ZrTiCu2 (Cm)

The starting structure is that of CuZr (Cm), with half of the Zr replaced by Ti in one ordered arrangement.

Structure relaxed by PBEsol in a DFT program. Also run on that structure: r2SCAN. Relaxed separately: the machine-learned potential PET-MAD-S 1.6.

Computing times, on virtual CPUs of a shared Intel Xeon (Granite Rapids) server
Method | k-points | One run
PBEsol | 7×7×7 | 1.9 min on 2 CPUs
r2SCAN | 7×7×7 | 4.4 min on 1 CPU
PET-MAD-S 1.6 | n/a | under 1 s on 1 CPU
One run is the wall time to compute the 8-atom cell from scratch, at fixed geometry with those k-points, plus any analysis of its bands, orbitals and charges, which differs between methods.

The density of states is a broadened average over interpolated bands, and can be 20% or more from the value at the Fermi level itself.

The crystal is monoclinic (Cm). Its primitive cell in fractional coordinates:
a, b, c = 5.132, 5.132, 4.958 Å; α, β, γ = 95.77°, 95.77°, 105.76°
Ti 0.9225 0.9225 0.0383
Ti 0.4154 0.4154 0.9654
Cu 0.7004 0.7004 0.4535
Cu 0.2982 0.2982 0.4252
Cu 0.9575 0.462 0.1348
Cu 0.462 0.9575 0.1348
Zr 0.2474 0.8202 0.6018
Zr 0.8202 0.2474 0.6018

At 0 K, PET-MAD-S 1.6 finds it unstable, with imaginary vibration at the zone centre (down to 66i cm⁻¹).

Property | PBEsol | PET-MAD-S 1.6 | r2SCAN
Formation energy (eV/atom) | −0.083 | −0.086 | n/a
Density of states within 0.4 eV of E_F (states/eV per atom) | 1.07 | n/a | 0.96